Computed properties of Ba2PdHg3Ga4 (P-4m2)

Ba2PdHg3Ga4 was derived from Ba2PdAu3Ga4 (P-4m2) by replacing Au by Hg.

The geometry is from r2SCAN (our DFT code, 500 eV cutoff) under symmetry constraints. Values from the hybrid HSE06 (our DFT code), PBEsol (our DFT code) and r2SCAN+SOC (our DFT code) follow a separate relaxation.

Computing times, on virtual CPUs of a shared AMD EPYC server
Method | k-points | One run
r2SCAN (our DFT code) | 7×7×3 | 93 s on 1 CPU
PBEsol (our DFT code) | 7×7×3 | 47 s on 1 CPU
MS1 (VASP) | 7×7×3 | not given
r2SCAN+SOC (our DFT code) | 7×7×3 | 2 min on 2 CPUs
HSE06 (our DFT code) | 7×7×3 | 2.1 min on 8 CPUs
HSE12s (our DFT code) | 7×7×3 | 90 s on 8 CPUs
One run is the wall time to compute the 10-atom cell from scratch, at fixed geometry with those k-points, plus any analysis of its bands, orbitals and charges, which differs between methods.

HSE06 tends to make a metal's bands too wide and its moments too large, so a GGA is often nearer to measurement. The density of states is a broadened average over interpolated bands, and can be 20% or more from the value at the Fermi level itself.

{"space_group": "P-4m2 (No. 115)", "abc_angstrom": [4.737, 4.737, 10.818], "angles": [90, 90, 90], "sites": [["Ga", "1c", 0.5, 0.5, 0.5], ["Ga", "1d", 0, 0, 0.5], ["Ga", "2g", 0.5, 0, 0.1081], ["Pd", "1a", 0, 0, 0], ["Ba", "2g", 0, 0.5, 0.2452], ["Hg", "1b", 0.5, 0.5, 0], ["Hg", "2g", 0.5, 0, 0.3639]]}

At 0 K, r2SCAN finds a vibration that is very soft or unstable.

Property | Method and value
Formation energy (eV/atom) | r2SCAN gives −0.469, HSE06 gives −0.484, PBEsol gives −0.475, r2SCAN+SOC gives −0.512
Volume per atom (Å³) | r2SCAN gives 24.28, HSE06 gives 24.56, PBEsol gives 23.50, r2SCAN+SOC gives 24.04
Density of states at E_F (states/eV per atom) | r2SCAN gives 0.43, HSE06 gives 0.35, PBEsol gives 0.49, r2SCAN+SOC gives 0.42
Highest phonon at Γ (cm⁻¹) | HSE06 gives 182, PBEsol gives 187

It has no band gap in r2SCAN. It has none in HSE06 or HSE12s either.